Monoclinic Na2Ti4Cr2O13 from first principles

The starting structure is that of K2Ti6O13 (C2/m), with the Ti on one of its sites replaced by Cr, and K replaced by Na.

VASP relaxed the atoms and the lattice in PBE+U, with PBE PAW potentials (O, Na_pv, Ti_pv, Cr_pv), a 520 eV cutoff, Gaussian smearing of 0.05 eV, U = 3.7 eV on Cr d and 6×6×3 k-points along the computed cell's own vectors. r2SCAN was run once at that geometry, with no U, from the same starting spins. Its potential for Cr has the 3p shell in the core. The spins are collinear and spin–orbit coupling is left out, so no moment has an orbital part. An atom's moment is the part within a sphere round it, so the atoms' moments needn't add up to the cell's. In a test, such moments on V to Ni lay typically 0.2 to 0.4 μB from measured ordered moments. In a test, a search of spin orders like the one below ended with antiparallel spins for three in four known antiferromagnets, and with parallel ones for seven in eight ferromagnets.

Computing times, on virtual CPUs of a shared Intel Xeon server
Method | k-points | Work | Runs | Total CPU time
PBE+U (VASP) | 6×6×3 | 1 cell of 21 atoms, relaxed | 6 | 6.5 h
r2SCAN (VASP) | 6×6×3 | 1 cell of 21 atoms, fixed geometry | 1 | 92 min
A total includes any relaxation, mostly from another method's geometry, and further runs for band edges, spin states, other properties or references, whose cells and meshes can differ.

In a metal, r2SCAN tends to overstate moments. The PBE+U formation energy is against the pure elements, each relaxed by the same method but with no U on Cr. It includes the fitted corrections of Wang et al. (2021) that the Materials Project uses: −0.687 eV for each O and −1.999 eV for each Cr. In a test on known compounds, such values lay typically 0.05 eV per atom from measured enthalpies, and over 0.18 in one case of ten. It doesn't show whether the crystal is stable against other compounds.

The crystal is monoclinic, C2/m (No. 12), with a = 15.112 Å, b = 3.758 Å, c = 9.214 Å, β = 99.6°. These and the sites are of the conventional cell, and the computed one has 21 atoms.

Element | Site | Position | Spin moment in PBE+U (μB) | Spin moment in r2SCAN (μB)
O | 4i | 0.8355, 0, 0.0802 | −0.03 | −0.01
O | 4i | 0.6376, 0, 0.1163 | −0.17 | −0.08
O | 4i | 0.1268, 0, 0.6189 | 0.00 | 0.00
O | 4i | 0.2986, 0, 0.5699 | −0.01 | 0.00
O | 2a | 0, 0, 0 | −0.33 | −0.29
O | 4i | 0.2365, 0, 0.2381 | −0.02 | −0.01
O | 4i | 0.0675, 0, 0.2941 | −0.02 | 0.00
Na | 4i | 0.4615, 0, 0.2602 | 0.00 | 0.00
Ti | 4i | 0.7719, 0, 0.2210 | 0.03 | 0.03
Ti | 4i | 0.1652, 0, 0.4399 | 0.01 | 0.02
Cr | 4i | 0.1131, 0, 0.1044 | 2.38 | 2.17

Net spin moment of the 21-atom cell: PBE+U gives 4.00 μB, r2SCAN gives 4.00 μB
Formation energy: PBE+U gives −2.858 eV/atom
Volume: PBE+U gives 12.29 Å³ per atom

In PBE+U the state given has parallel spins, and no gap or one of under 0.1 eV. Its spins started with sizes of 0.6 μB on Ti and 4 μB on Cr. The crystal was first relaxed from a start with parallel spins, and one other pattern of signs was then tried at that geometry. The first state is the one given. The other had antiparallel spins that cancel, and lay 220 meV per atom of Cr above it. An order that wasn't tried may lie lower. The relaxation kept the symmetry of the atoms and their starting spins. Any distortions of under 0.02 Å were then averaged out.